CaZnSi (Imma)

This crystal was built from CaAlSi (Imma) by replacing Al by Zn.

Structure relaxed by PBEsol in a DFT program. Relaxed separately: the hybrid HSE06.

Computing times, on virtual CPUs of a shared AMD EPYC server
Method | k-points | One run
PBEsol | 10×10×10 | 58 s on 1 CPU
r2SCAN | 10×10×10 | 89 s on 1 CPU
HSE06 | 8×8×8 | 52 s on 6 CPUs
One run is the wall time to compute the 6-atom cell from scratch, at fixed geometry with those k-points, plus any analysis of its bands, orbitals and charges, which differs between methods.

The plasma energy is the unscreened one, from the bands' slopes on the Fermi surface, which was sampled on a fine grid of its own, and not on the k-mesh. It is not the plasmon's energy, which is shifted by transitions between bands. Among metals that have been measured, Drude fits to optical data mostly come within 10% of such values for simple and noble metals. They are up to about 40% lower for transition metals and their compounds, and lower still for strongly correlated ones. The mean over directions is a root mean square. The resistivity is only the part that phonons cause in a perfect, ordered crystal, by the Boltzmann equation with harmonic phonons and no thermal expansion. In tests, half of 74 compounds measured 1.1 to 2 times r2SCAN's value, or 1.2 to 2.1 times PBEsol's, in part from their defects. A quarter measured more, carbides often several times as much, and a few about a third less than was computed. The mean over directions is the inverse of the mean conductivity, and is near a polycrystal's value. HSE06 tends to make a metal's bands too wide and its moments too large, so a GGA is often nearer to measurement.

Property | Method and value
Formation energy (eV/atom) | PBEsol gives −0.357, HSE06 gives −0.265
Volume per atom (Å³) | PBEsol gives 18.09, HSE06 gives 18.99
Resistivity from phonons at 300 K (mean over directions), in μΩ cm | PBEsol gives 16.5
Drude plasma energy (mean over directions), in eV | PBEsol gives 5.22

It has no band gap in PBEsol. It has none in HSE06 either.

At 0 K, PBEsol finds no imaginary vibration in a supercell of 48 atoms, though r2SCAN in a DFT program finds an imaginary vibration in a supercell of 48 atoms, which may only come from too few k-points.

The crystal is orthorhombic (Imma). Its primitive cell in JSON:
{"lattice_angstrom": [[-2.6106, 2.7396, 3.7932], [2.6106, -2.7396, 3.7932], [2.6106, 2.7396, -3.7932]], "species": ["Zn", "Zn", "Si", "Si", "Ca", "Ca"], "fractional": [[0.0, 0.5, 0.0], [0.0, 0.0, 0.5], [0.5, 0.0, 0.5], [0.0, 0.0, 0.0], [0.3788, 0.6288, 0.75], [0.6212, 0.3712, 0.25]]}